Relaxed structures: Al3GaO6

One point defect at a time was put into Al3GaO6: O vacancy (site 2 of 6); Al vacancy (site 1 of 3); Al vacancy (site 2 of 3). The perfect cell has 30 atoms. Its lattice was held, and the atoms relaxed.

A neutral O vacancy (site 2 of 6) in Al3GaO6 (Cm), 30-atom cell, relaxed in r2SCAN:
29
Lattice="-1.3403 5.5014 -2.9478 6.6426 -2.7478 -1.4739 -5.3023 -2.7536 -4.4217" pbc="T T T"
O 0.236 -1.454 -7.36
Al -2.078 0.865 -7.369
O -1.203 -3.328 -5.878
O -1.781 -0.259 -5.877
O 1.812 0.315 -5.889
Al 0.649 1.624 -5.889
Ga -4.546 1.874 -5.899
O -2.54 2.169 -5.909
Al -0.638 -1.606 -5.82
O 1.043 -4.002 -4.423
O -3.465 -2.419 -4.42
Al -4.652 -1.134 -4.43
Ga 1.925 -0.943 -4.42
O 4.066 -0.611 -4.424
O -4.013 0.538 -4.436
Al -2.095 0.889 -4.405
Al 4.582 1.108 -4.425
O -0.286 1.439 -4.415
O 3.49 2.492 -4.425
O -1.094 4.035 -4.433
Al 4.557 -1.872 -2.965
Al -0.635 -1.61 -3.023
O -1.794 -0.28 -2.963
O 1.822 0.322 -2.956
O 2.635 -2.21 -2.938
Al 0.653 1.633 -2.945
O 1.307 3.299 -2.942
Ga 2.101 -0.868 -1.471
O -0.294 1.448 -1.478

A neutral Al vacancy (site 1 of 3) in Al3GaO6 (Cm), 30-atom cell, spin-polarized, relaxed in r2SCAN:
29
Lattice="-1.3403 5.5014 -2.9478 6.6426 -2.7478 -1.4739 -5.3023 -2.7536 -4.4217" pbc="T T T"
O 0.154 -1.192 -7.354
Al -0.694 -1.721 -5.887
O 1.852 0.349 -5.877
Al 0.681 1.641 -5.87
Ga -4.409 1.882 -5.933
O -2.564 2.23 -5.668
O -1.973 -0.49 -5.629
O 3.303 2.245 -4.67
Al -4.569 -1.095 -4.466
O 1.13 -4.122 -4.447
O -3.318 -2.318 -4.445
O 0.281 -1.619 -4.421
Ga 2.094 -0.862 -4.405
O 4.128 -0.585 -4.409
O -4.038 0.585 -4.392
Al -2.096 0.95 -4.401
Al 4.673 1.099 -4.445
O -0.285 1.404 -4.441
O -1.053 4.119 -4.424
O 2.614 -2.205 -3.001
Al 4.544 -1.829 -2.973
O -1.788 -0.238 -2.954
O 1.796 0.322 -2.957
Al -0.688 -1.614 -2.921
Al 0.646 1.64 -2.945
O 1.026 3.348 -2.92
O 4.059 -0.585 -1.701
Ga 2.176 -0.907 -1.458
O -0.291 1.456 -1.442

A neutral Al vacancy (site 1 of 3) in Al3GaO6 (Cm), 30-atom cell, spin-polarized, relaxed in PBEsol:
29
Lattice="-1.3437 5.5169 -2.958 6.6466 -2.7586 -1.479 -5.3029 -2.7583 -4.437" pbc="T T T"
O 0.186 -1.24 -7.388
Al -0.709 -1.686 -5.908
O 1.849 0.34 -5.893
Al 0.669 1.652 -5.913
Ga -4.434 1.88 -5.944
O -2.578 2.241 -5.685
O -1.975 -0.482 -5.63
O 3.299 2.248 -4.714
O 1.142 -4.113 -4.46
O -3.325 -2.341 -4.46
Al -4.588 -1.099 -4.458
Al 4.635 1.113 -4.461
O -0.283 1.419 -4.454
O 0.281 -1.599 -4.435
Ga 2.114 -0.878 -4.42
O 4.133 -0.601 -4.425
O -4.043 0.594 -4.413
Al -2.098 0.933 -4.431
O -1.045 4.116 -4.435
O 2.613 -2.197 -3.001
Al 4.553 -1.858 -2.961
O -1.802 -0.245 -2.964
O 1.811 0.321 -2.967
Al 0.656 1.646 -2.957
Al -0.691 -1.615 -2.932
O 1.054 3.362 -2.936
O 4.065 -0.572 -1.71
Ga 2.185 -0.908 -1.469
O -0.284 1.456 -1.455

A neutral Al vacancy (site 2 of 3) in Al3GaO6 (Cm), 30-atom cell, spin-polarized, relaxed in r2SCAN:
29
Lattice="-1.3403 5.5014 -2.9478 6.6426 -2.7478 -1.4739 -5.3023 -2.7536 -4.4217" pbc="T T T"
Al -2.118 0.917 -7.452
O 0.329 -1.497 -7.372
O -1.262 -3.49 -5.908
O -1.945 -0.217 -5.914
O 1.855 0.329 -5.896
Al 0.659 1.605 -5.9
Ga -4.497 1.88 -5.892
O -2.569 2.196 -5.893
O 1.006 -4.008 -4.404
O -3.557 -2.417 -4.397
O 0.286 -1.452 -4.417
Al -4.702 -1.086 -4.418
Ga 2.132 -0.891 -4.429
O 4.092 -0.6 -4.43
O -3.969 0.537 -4.422
Al -2.08 0.887 -4.381
Al 4.628 1.096 -4.411
O -0.296 1.396 -4.442
O 3.54 2.44 -4.414
O -1.057 4.024 -4.416
O 2.637 -2.246 -2.997
O 1.782 0.315 -2.978
Al 0.634 1.627 -2.958
Al 4.524 -1.872 -2.897
Al -0.698 -1.615 -2.937
O -1.777 -0.246 -2.929
O 1.315 3.259 -2.89
Ga 2.153 -0.798 -1.476
O -0.336 1.55 -1.483

A neutral Al vacancy (site 2 of 3) in Al3GaO6 (Cm), 30-atom cell, spin-polarized, relaxed in PBEsol:
29
Lattice="-1.3437 5.5169 -2.958 6.6466 -2.7586 -1.479 -5.3029 -2.7583 -4.437" pbc="T T T"
O 0.313 -1.465 -7.402
Al -2.109 0.902 -7.435
O -1.249 -3.501 -5.927
O -1.939 -0.22 -5.927
O 1.895 0.358 -5.909
Al 0.666 1.61 -5.911
Ga -4.535 1.888 -5.897
O -2.578 2.184 -5.921
O -0.298 1.421 -4.451
O 1.018 -4.021 -4.417
O -3.534 -2.415 -4.417
O 0.307 -1.483 -4.432
Al -4.7 -1.086 -4.437
Ga 2.104 -0.89 -4.447
O 4.092 -0.615 -4.438
O -3.974 0.543 -4.443
Al -2.081 0.882 -4.412
Al 4.621 1.101 -4.406
O 3.512 2.46 -4.432
O -1.081 4.045 -4.433
O 2.644 -2.239 -2.978
Al -0.688 -1.629 -2.981
O -1.791 -0.258 -2.952
O 1.816 0.331 -2.976
Al 0.64 1.632 -2.968
Al 4.539 -1.89 -2.942
O 1.304 3.287 -2.93
Ga 2.123 -0.819 -1.48
O -0.326 1.517 -1.491
